Computed properties of Ba5S4Se (C2/m)

This crystal was built from Ca5S4Se (C2/m) by replacing Ca by Ba.

Method
The geometry is from r2SCAN (our DFT code, 500 eV cutoff) under symmetry constraints. Values from the hybrid HSE06 (our DFT code), PBEsol (our DFT code) and the machine-learned potential PET-OMat-S follow a separate relaxation.

Computing times, on virtual CPUs of a shared AMD EPYC server
Method | k-points | One run
r2SCAN (our DFT code) | 6×6×6 | 2.4 min on 1 CPU
PBEsol (our DFT code) | 6×6×6 | 81 s on 1 CPU
r2SCAN+rVV10 (VASP) | 6×6×6 | not given
mTASK (VASP) | 6×6×6 | not given
HSE06 (our DFT code) | 4×4×4 | 88 s on 2 CPUs
PET-OMat-S | n/a | under 1 s on 1 CPU
One run is the wall time to compute the 10-atom cell from scratch, at fixed geometry with those k-points, plus any analysis of its bands, orbitals and charges, which differs between methods. Semilocal runs correct the energies, forces and stresses of HSE06 (our DFT code) for a coarse k-mesh, and a single run's time leaves them out.

The formation energy's elemental references include the S8 molecule. The HSE06 k-mesh is coarse, which can put its gap about 0.1 eV off.

Properties
Property | r2SCAN | HSE06 | PBEsol | PET-OMat-S
Band gap (eV) | 2.49 | 3.00 | 1.95 | n/a
Formation energy (eV/atom) | −2.433 | −2.310 | −2.139 | −2.077
Volume per atom (Å³) | 33.85 | 33.60 | 32.38 | 34.37
Mean static permittivity | n/a | n/a | 14.7 | n/a
Bulk modulus (GPa) | n/a | n/a | 45 | 40
Harmonic-mean hole mass (m_e) | 0.63 | 0.59 | 0.55 | n/a
Mean electronic permittivity | n/a | n/a | 5.10 | n/a
Shear modulus (GPa) | n/a | n/a | 25 | 23
Debye temperature from elasticity (K) | n/a | n/a | 244 | 236
Highest TO phonon at Γ (cm⁻¹) | 214 | n/a | 211 | 207

In r2SCAN the gap is indirect; the valence edge is mainly S p and Se p; the conduction edge is mainly Ba d. mTASK in the program VASP disagrees on the harmonic-mean hole mass, giving 0.93 m_e.

Stability
At 0 K, r2SCAN finds no imaginary vibration at the zone centre.

Structure
The crystal is monoclinic, C2/m (No. 12), with a = 15.171 Å, b = 4.574 Å, c = 11.208 Å, β = 119.5°. Its sites are S 4i (0.2007, 0, 0.2980), 4i (0.4009, 0, 0.0998); Ba 2a (0, 0, 0), 4i (0.7983, 0, 0.1957), 4i (0.6030, 0, 0.3966); Se 2c (0, 0, 1/2).